Relaxed structures: VP

In VP, every V atom was replaced by Ti, Cr, Nb or Hf. Each began in the structure of VP, and the atoms and the lattice relaxed within its symmetry.

VP (P63/mmc), relaxed in LDA (VASP):
{"group": "P6_3/mmc", "cell": {"a": 3.067, "c": 6.214}, "sites": [["P", "2c", "1/3", "2/3", 0.25], ["V", "2a", 0, 0, 0]]}

TiP (P63/mmc), relaxed in LDA (VASP):
{"group": "P6_3/mmc", "cell": {"a": 3.425, "c": 5.924}, "sites": [["P", "2c", "1/3", "2/3", 0.25], ["Ti", "2a", 0, 0, 0]]}

CrP (P63/mmc), relaxed in LDA (VASP):
{"group": "P6_3/mmc", "cell": {"a": 3.022, "c": 5.908}, "sites": [["Cr", "2a", 0, 0, 0], ["P", "2c", "1/3", "2/3", 0.25]]}

NbP (P63/mmc), relaxed in LDA (VASP):
{"group": "P6_3/mmc", "cell": {"a": 3.261, "c": 6.659}, "sites": [["Nb", "2a", 0, 0, 0], ["P", "2c", "1/3", "2/3", 0.25]]}

HfP (P63/mmc), relaxed in LDA (VASP):
{"group": "P6_3/mmc", "cell": {"a": 3.58, "c": 6.341}, "sites": [["Hf", "2a", 0, 0, 0], ["P", "2c", "1/3", "2/3", 0.25]]}

NbP (P63/mmc), held on the lattice of VP, relaxed in LDA (VASP):
{"group": "P6_3/mmc", "cell": {"a": 3.067, "c": 6.214}, "sites": [["Nb", "2a", 0, 0, 0], ["P", "2c", "1/3", "2/3", 0.25]]}
